Crystal record: Zn4SeO7 (F-43m)

This crystal was built from Hg4TeO7 (F-43m; itself made from Be4TeO7 by substitution) by replacing Hg by Zn, then replacing Te by Se.

The geometry is from LDA (VASP, 520 eV cutoff) under symmetry constraints. Values from the machine-learned potential PET-MAD-S 1.6 follow a separate relaxation.

Computing times, on virtual CPUs of a shared server
Method | k-points | One run
LDA (VASP) | 6×6×6 | 2.2 min on 1 CPU
r2SCAN+rVV10 (VASP) | 6×6×6 | 11 min on 4 CPUs
PET-MAD-S 1.6 | n/a | under 1 s on 1 CPU
One run is the wall time to compute the 12-atom cell from scratch, at fixed geometry with those k-points, plus any analysis of its bands, orbitals and charges, which differs between methods.

A machine-learned potential finds that this structure, once disturbed, distorts and gains at least 65 meV per atom.

Property | LDA | PET-MAD-S 1.6
Formation energy (eV/atom) | −1.269 | n/a
Volume per atom (Å³) | 12.04 | 12.29
Bulk modulus (GPa) | 146 | 136
Shear modulus (GPa) | 30 | 31
Highest TO phonon at Γ (cm⁻¹) | 677 | 673

It has no band gap in LDA.

At 0 K, LDA finds a vibration that is very soft or unstable.

The crystal is cubic (F-43m). Its primitive cell in fractional coordinates:
a, b, c = 5.891, 5.891, 5.891 Å; α, β, γ = 60°, 60°, 60°
O 0.75 0.75 0.75
O 0.7773 0.2227 0.7773
O 0.7773 0.2227 0.2227
O 0.2227 0.7773 0.7773
O 0.2227 0.7773 0.2227
O 0.7773 0.7773 0.2227
O 0.2227 0.2227 0.7773
Se 0 0 0
Zn 0.1319 0.6227 0.6227
Zn 0.6227 0.1319 0.6227
Zn 0.6227 0.6227 0.6227
Zn 0.6227 0.6227 0.1319

Zn has 4 O at 1.84 to 1.94 Å; Se has 6 O at 1.85 Å.